Relaxed structures: MgCd2SSe2

In MgCd2SSe2, every Mg atom was replaced by Ca, Hg or Pb. Each began in the structure of MgCd2SSe2, and the atoms and the lattice relaxed within its symmetry.

MgCd2SSe2 (Imm2), relaxed in BEEF-vdW (VASP):
{"group": "Imm2", "cell": {"a": 4.292, "b": 4.312, "c": 18.125}, "sites": [["Cd", "2a", 0, 0, 0.6754], ["Cd", "2a", 0, 0, 0.997], ["Mg", "2a", 0, 0, 0.3272], ["S", "2b", 0, 0.5, 0.7568], ["Se", "2b", 0, 0.5, 0.0862], ["Se", "2b", 0, 0.5, 0.4073]]}

MgCd2SSe2 (Imm2), relaxed in TPSS (VASP):
{"group": "Imm2", "cell": {"a": 4.269, "b": 4.286, "c": 17.968}, "sites": [["Cd", "2a", 0, 0, 0.675], ["Cd", "2a", 0, 0, 0.9973], ["Mg", "2a", 0, 0, 0.3273], ["S", "2b", 0, 0.5, 0.756], ["Se", "2b", 0, 0.5, 0.0862], ["Se", "2b", 0, 0.5, 0.4082]]}

MgCd2SSe2 (Imm2), relaxed in HISS+SOC (our DFT code):
{"group": "Imm2", "cell": {"a": 4.218, "b": 4.228, "c": 17.778}, "sites": [["Cd", "2a", 0, 0, 0.6744], ["Cd", "2a", 0, 0, 0.9978], ["Mg", "2a", 0, 0, 0.3274], ["S", "2b", 0, 0.5, 0.7549], ["Se", "2b", 0, 0.5, 0.0862], ["Se", "2b", 0, 0.5, 0.4093]]}

MgCd2SSe2 (Imm2), relaxed in vdW-DF2 (SIESTA):
{"group": "Imm2", "cell": {"a": 4.344, "b": 4.355, "c": 18.343}, "sites": [["Cd", "2b", 0, 0.5, 0.6753], ["Cd", "2b", 0, 0.5, 0.9968], ["Mg", "2b", 0, 0.5, 0.3278], ["S", "2a", 0, 0, 0.7569], ["Se", "2a", 0, 0, 0.0861], ["Se", "2a", 0, 0, 0.4072]]}

CaCd2SSe2 (Imm2), relaxed in PBEsol (our DFT code):
{"group": "Imm2", "cell": {"a": 4.313, "b": 4.365, "c": 18.365}, "sites": [["Ca", "2a", 0, 0, 0.6733], ["Cd", "2a", 0, 0, 0.3329], ["Cd", "2a", 0, 0, 0.9958], ["S", "2b", 0, 0.5, 0.7581], ["Se", "2b", 0, 0.5, 0.0767], ["Se", "2b", 0, 0.5, 0.4132]]}

CaCd2SSe2 (Imm2), relaxed in r2SCAN (our DFT code):
{"group": "Imm2", "cell": {"a": 4.355, "b": 4.4, "c": 18.526}, "sites": [["Ca", "2a", 0, 0, 0.673], ["Cd", "2a", 0, 0, 0.3331], ["Cd", "2a", 0, 0, 0.9958], ["S", "2b", 0, 0.5, 0.7579], ["Se", "2b", 0, 0.5, 0.0769], ["Se", "2b", 0, 0.5, 0.4133]]}

CaCd2SSe2 (Imm2), relaxed in BEEF-vdW (VASP):
{"group": "Imm2", "cell": {"a": 4.43, "b": 4.475, "c": 18.75}, "sites": [["Ca", "2b", 0, 0.5, 0.6735], ["Cd", "2b", 0, 0.5, 0.3321], ["Cd", "2b", 0, 0.5, 0.9966], ["S", "2a", 0, 0, 0.7561], ["Se", "2a", 0, 0, 0.0787], ["Se", "2a", 0, 0, 0.4131]]}

CaCd2SSe2 (Imm2), relaxed in TPSS (VASP):
{"group": "Imm2", "cell": {"a": 4.397, "b": 4.444, "c": 18.645}, "sites": [["Ca", "2b", 0, 0.5, 0.6732], ["Cd", "2b", 0, 0.5, 0.3327], ["Cd", "2b", 0, 0.5, 0.9962], ["S", "2a", 0, 0, 0.7572], ["Se", "2a", 0, 0, 0.0774], ["Se", "2a", 0, 0, 0.4132]]}

CaCd2SSe2 (Imm2), relaxed in HISS+SOC (our DFT code):
{"group": "Imm2", "cell": {"a": 4.335, "b": 4.383, "c": 18.522}, "sites": [["Ca", "2b", 0, 0.5, 0.6731], ["Cd", "2b", 0, 0.5, 0.3335], ["Cd", "2b", 0, 0.5, 0.9955], ["S", "2a", 0, 0, 0.7586], ["Se", "2a", 0, 0, 0.0761], ["Se", "2a", 0, 0, 0.4133]]}

HgCd2SSe2 (Imm2), relaxed in HSE06 (our DFT code):
{"group": "Imm2", "cell": {"a": 4.294, "b": 4.295, "c": 18.18}, "sites": [["Cd", "2a", 0, 0, 0.0004], ["Cd", "2a", 0, 0, 0.6718], ["Hg", "2a", 0, 0, 0.3281], ["S", "2b", 0, 0.5, 0.749], ["Se", "2b", 0, 0.5, 0.086], ["Se", "2b", 0, 0.5, 0.4147]]}

HgCd2SSe2 (Imm2), relaxed in r2SCAN (our DFT code):
{"group": "Imm2", "cell": {"a": 4.295, "b": 4.297, "c": 18.124}, "sites": [["Cd", "2a", 0, 0, 0.3283], ["Cd", "2a", 0, 0, 0.9994], ["Hg", "2a", 0, 0, 0.6722], ["S", "2b", 0, 0.5, 0.7514], ["Se", "2b", 0, 0.5, 0.0849], ["Se", "2b", 0, 0.5, 0.4138]]}

HgCd2SSe2 (Imm2), relaxed in BEEF-vdW (VASP):
{"group": "Imm2", "cell": {"a": 4.381, "b": 4.386, "c": 18.515}, "sites": [["Cd", "2b", 0, 0.5, 0.3285], ["Cd", "2b", 0, 0.5, 0.9991], ["Hg", "2b", 0, 0.5, 0.6721], ["S", "2a", 0, 0, 0.7522], ["Se", "2a", 0, 0, 0.0843], ["Se", "2a", 0, 0, 0.4138]]}

HgCd2SSe2 (Imm2), relaxed in TPSS (VASP):
{"group": "Imm2", "cell": {"a": 4.342, "b": 4.345, "c": 18.349}, "sites": [["Cd", "2b", 0, 0.5, 0.3286], ["Cd", "2b", 0, 0.5, 0.9992], ["Hg", "2b", 0, 0.5, 0.6719], ["S", "2a", 0, 0, 0.7518], ["Se", "2a", 0, 0, 0.0845], ["Se", "2a", 0, 0, 0.414]]}

HgCd2SSe2 (Imm2), relaxed in HISS+SOC (our DFT code):
{"group": "Imm2", "cell": {"a": 4.259, "b": 4.262, "c": 18.045}, "sites": [["Cd", "2b", 0, 0.5, 0.0001], ["Cd", "2b", 0, 0.5, 0.6721], ["Hg", "2b", 0, 0.5, 0.328], ["S", "2a", 0, 0, 0.7497], ["Se", "2a", 0, 0, 0.086], ["Se", "2a", 0, 0, 0.4141]]}

PbCd2SSe2 (Imm2), unstable to distortion according to a learned potential, relaxed in HSE06 (our DFT code):
{"group": "Imm2", "cell": {"a": 4.364, "b": 4.46, "c": 19.192}, "sites": [["Cd", "2b", 0, 0.5, 0.3366], ["Cd", "2b", 0, 0.5, 0.9925], ["Pb", "2b", 0, 0.5, 0.6727], ["S", "2a", 0, 0, 0.7649], ["Se", "2a", 0, 0, 0.07], ["Se", "2a", 0, 0, 0.4133]]}

PbCd2SSe2 (Imm2), unstable to distortion according to a learned potential, relaxed in PBEsol (our DFT code):
{"group": "Imm2", "cell": {"a": 4.315, "b": 4.413, "c": 19.011}, "sites": [["Cd", "2b", 0, 0.5, 0.3365], ["Cd", "2b", 0, 0.5, 0.9925], ["Pb", "2b", 0, 0.5, 0.6729], ["S", "2a", 0, 0, 0.7654], ["Se", "2a", 0, 0, 0.0696], ["Se", "2a", 0, 0, 0.4132]]}

PbCd2SSe2 (Imm2), unstable to distortion according to a learned potential, relaxed in r2SCAN (our DFT code):
{"group": "Imm2", "cell": {"a": 4.351, "b": 4.448, "c": 19.196}, "sites": [["Cd", "2a", 0, 0, 0.3367], ["Cd", "2a", 0, 0, 0.9924], ["Pb", "2a", 0, 0, 0.6727], ["S", "2b", 0, 0.5, 0.7653], ["Se", "2b", 0, 0.5, 0.0697], ["Se", "2b", 0, 0.5, 0.4132]]}

PbCd2SSe2 (Imm2), unstable to distortion according to a learned potential, relaxed in BEEF-vdW (VASP):
{"group": "Imm2", "cell": {"a": 4.441, "b": 4.536, "c": 19.467}, "sites": [["Cd", "2b", 0, 0.5, 0.3361], ["Cd", "2b", 0, 0.5, 0.9927], ["Pb", "2b", 0, 0.5, 0.673], ["S", "2a", 0, 0, 0.7644], ["Se", "2a", 0, 0, 0.0707], ["Se", "2a", 0, 0, 0.4131]]}

PbCd2SSe2 (Imm2), unstable to distortion according to a learned potential, relaxed in TPSS (VASP):
{"group": "Imm2", "cell": {"a": 4.406, "b": 4.501, "c": 19.269}, "sites": [["Cd", "2a", 0, 0, 0.3363], ["Cd", "2a", 0, 0, 0.9927], ["Pb", "2a", 0, 0, 0.6728], ["S", "2b", 0, 0.5, 0.7645], ["Se", "2b", 0, 0.5, 0.0704], ["Se", "2b", 0, 0.5, 0.4133]]}

PbCd2SSe2 (Imm2), unstable to distortion according to a learned potential, relaxed in HISS+SOC (our DFT code):
{"group": "Imm2", "cell": {"a": 4.329, "b": 4.43, "c": 19.123}, "sites": [["Cd", "2b", 0, 0.5, 0.3366], ["Cd", "2b", 0, 0.5, 0.9924], ["Pb", "2b", 0, 0.5, 0.6726], ["S", "2a", 0, 0, 0.7651], ["Se", "2a", 0, 0, 0.0699], ["Se", "2a", 0, 0, 0.4133]]}

PbCd2SSe2 (Imm2), unstable to distortion according to a learned potential, relaxed in vdW-DF2 (SIESTA):
{"group": "Imm2", "cell": {"a": 4.503, "b": 4.604, "c": 19.583}, "sites": [["Cd", "2b", 0, 0.5, 0.3364], ["Cd", "2b", 0, 0.5, 0.9925], ["Pb", "2b", 0, 0.5, 0.6728], ["S", "2a", 0, 0, 0.7651], ["Se", "2a", 0, 0, 0.07], ["Se", "2a", 0, 0, 0.4132]]}
